Relaxed structures: YAgS2

One point defect at a time was put into YAgS2: S-on-Ag antisite; Y-on-Ag antisite. The perfect cell has 36 atoms. Its lattice was held, and the atoms relaxed.

A neutral Y-on-Ag antisite in YAgS2 (P3m1), 36-atom cell, relaxed in r2SCAN:
{"group": "R3m", "cell": {"a": 12.098, "c": 19.903}, "sites": [["Ag", "3a", 0, 0, 0.3328], ["Ag", "3a", 0, 0, 0.9981], ["Ag", "18c", 0.001, 0.3359, 0.6663], ["S", "3a", 0, 0, 0.209], ["S", "3a", 0, 0, 0.5355], ["S", "3a", 0, 0, 0.8756], ["S", "9b", 0.1091, 0.5545, 0.0602], ["S", "9b", 0.1093, 0.2186, 0.7286], ["S", "9b", 0.1101, 0.2202, 0.0593], ["S", "18c", 0.0046, 0.3339, 0.2094], ["Y", "3a", 0, 0, 0.665], ["Y", "9b", 0.2198, 0.4396, 0.1345], ["Y", "9b", 0.22, 0.44, 0.4776], ["Y", "9b", 0.222, 0.111, 0.1401]]}

A neutral Y-on-Ag antisite in YAgS2 (P3m1), 36-atom cell, relaxed in PBEsol:
{"group": "R3m", "cell": {"a": 12.007, "c": 19.283}, "sites": [["Ag", "3a", 0, 0, 0.0015], ["Ag", "3a", 0, 0, 0.3359], ["Ag", "18c", 0.001, 0.3368, 0.3365], ["S", "3a", 0, 0, 0.2096], ["S", "3a", 0, 0, 0.5326], ["S", "3a", 0, 0, 0.8761], ["S", "9b", 0.1089, 0.5545, 0.0573], ["S", "9b", 0.109, 0.2179, 0.7284], ["S", "9b", 0.1104, 0.2207, 0.0555], ["S", "18c", 0.0003, 0.3393, 0.8769], ["Y", "3a", 0, 0, 0.6647], ["Y", "9b", 0.219, 0.438, 0.4782], ["Y", "9b", 0.2194, 0.4388, 0.1322], ["Y", "9b", 0.2211, 0.1105, 0.1386]]}
